Crystal record: Sc2Mo2MnGe3 (Ibam)

The starting structure is that of Ta2Mo3Si3 (Ibam), with the Mo on one of its sites replaced by Mn, Si replaced by Ge, and Ta replaced by Sc.

VASP relaxed the atoms and the lattice in PBE, with PBE PAW potentials (Sc_sv, Mn_pv, Ge_d, Mo_pv), a 520 eV cutoff, Gaussian smearing of 0.1 eV and 6×6×6 k-points along the computed cell's own vectors. The spins are collinear and spin–orbit coupling is left out, so no moment has an orbital part. An atom's moment is the part within a sphere round it, so the atoms' moments needn't add up to the cell's. In a test, such moments on V to Ni lay typically 0.2 to 0.4 μB from measured ordered moments. In a test, a search of spin orders like the one below ended with antiparallel spins for three in four known antiferromagnets, and with parallel ones for seven in eight ferromagnets.

Computing times, on virtual CPUs of a shared server
Method | k-points | Work | Runs | Total CPU time
PBE (VASP) | 6×6×6 | 1 cell of 16 atoms, relaxed | 3 | 3.2 h
A total includes any relaxation, mostly from another method's geometry, and further runs for band edges, spin states, other properties or references, whose cells and meshes can differ.

The PBE formation energy is against the pure elements, each relaxed by the same method, and has no fitted corrections. In a test on known compounds, such values lay typically 0.05 eV per atom from measured enthalpies, and over 0.18 in one case of ten. It doesn't show whether the crystal is stable against other compounds.

Net spin moment of the 16-atom cell: PBE gives 4.47 μB
Formation energy: PBE gives −0.397 eV/atom
Volume: PBE gives 16.21 Å³ per atom

In PBE the state given has parallel spins, and no gap or one of under 0.1 eV. Its spins started with sizes of 4 μB on Mn. The crystal was first relaxed from a start with parallel spins, and one other pattern of signs was then tried at that geometry. The first state is the one given. The other had antiparallel spins that cancel, and lay 56 meV per atom of Mn above it. An order that wasn't tried may lie lower. The relaxation kept the symmetry of the atoms and their starting spins. Any distortions of under 0.02 Å were then averaged out.

The crystal is orthorhombic (Ibam). Its 16-atom cell in POSCAR format:
Sc2Mo2MnGe3
1.0
-5.0061 5.1082 2.5351
5.0061 -5.1082 2.5351
5.0061 5.1082 -2.5351
Sc Mn Ge Mo
4 2 6 4
Direct
0.5911 0.7284 0.3194
0.4089 0.2716 0.6806
0.0911 0.7716 0.8627
0.9089 0.2284 0.1373
0.25 0.75 0.5
0.75 0.25 0.5
0.25 0.25 0
0.75 0.75 0
0.6535 0.1523 0.8058
0.3465 0.8477 0.1942
0.1535 0.3477 0.5012
0.8465 0.6523 0.4988
0.2866 0.5732 0.8599
0.7134 0.4268 0.1401
0.2134 0.0732 0.2866
0.7866 0.9268 0.7134

Spin moments in μB, in the same order of atoms:
PBE: −0.06 −0.06 −0.06 −0.06 2.52 2.52 0.00 0.00 −0.03 −0.03 −0.03 −0.03 −0.05 −0.05 −0.05 −0.05